Computed properties of MgHfZn (P4/nmm)

The starting structure is a calculated one from the Alexandria database (agm003606562).

How was it computed?
Structure relaxed by r2SCAN in a DFT program. Relaxed separately: the hybrid HSE06.

Computing times, on virtual CPUs of a shared AMD EPYC server
Method | k-points | One run
r2SCAN | 13×13×4 | 76 s on 1 CPU
r2SCAN+SOC | 13×13×4 | 81 s on 4 CPUs
HSE06 | 11×11×3 | 56 s on 6 CPUs
HISS+SOC | 11×11×3 | 2.4 min on 16 CPUs
One run is the wall time to compute the 6-atom cell from scratch, at fixed geometry with those k-points, plus any analysis of its bands, orbitals and charges, which differs between methods.

The plasma energy is the unscreened one, from the bands' slopes on the Fermi surface, which was sampled on a fine grid of its own, and not on the k-mesh. It is not the plasmon's energy, which is shifted by transitions between bands. Among metals that have been measured, Drude fits to optical data mostly come within 10% of such values for simple and noble metals. They are up to about 40% lower for transition metals and their compounds, and lower still for strongly correlated ones. The mean over directions is a root mean square. Spin-orbit coupling can matter with Hf: in tests on metals with 5d elements, it lowered the plasma energy by 5% typically and 17% at most. The resistivity is only the part that phonons cause in a perfect, ordered crystal, by the Boltzmann equation with harmonic phonons and no thermal expansion. In tests, half of 74 compounds measured 1.1 to 2 times r2SCAN's value, or 1.2 to 2.1 times PBEsol's, in part from their defects. A quarter measured more, carbides often several times as much, and a few about a third less than was computed. Spin-orbit coupling is left out, and can matter with Hf: in tests with Ta, W, Re, Ir and Pt, leaving it out put the resistivity 4 to 36% low. The mean over directions is the inverse of the mean conductivity, and is near a polycrystal's value. HSE06 tends to make a metal's bands too wide and its moments too large, so a GGA is often nearer to measurement.

What does the calculation predict?
Method | Formation energy (eV/atom) | Volume per atom (Å³) | Resistivity from phonons at 300 K (mean over directions), in μΩ cm | Drude plasma energy (mean over directions), in eV
r2SCAN | −0.117 | 19.14 | 30.1 | 4.70
HSE06 | −0.102 | 19.55 | n/a | n/a

It has no band gap in r2SCAN. It has none in HSE06 or HISS+SOC either. PBEsol in a DFT program disagrees on the resistivity from phonons at 300 K (mean over directions), giving 38.9 μΩ cm.

What is known of its stability?
At 0 K, r2SCAN finds no imaginary vibration in a supercell of 192 atoms.

Where are the atoms?
{"space_group": "P4/nmm (No. 129, origin choice 1)", "abc_angstrom": [3.277, 3.277, 10.698], "angles": [90, 90, 90], "sites": [["Mg", "2c", 0.5, 0, 0.0978], ["Zn", "2c", 0, 0.5, 0.2446], ["Hf", "2c", 0.5, 0, 0.4051]]}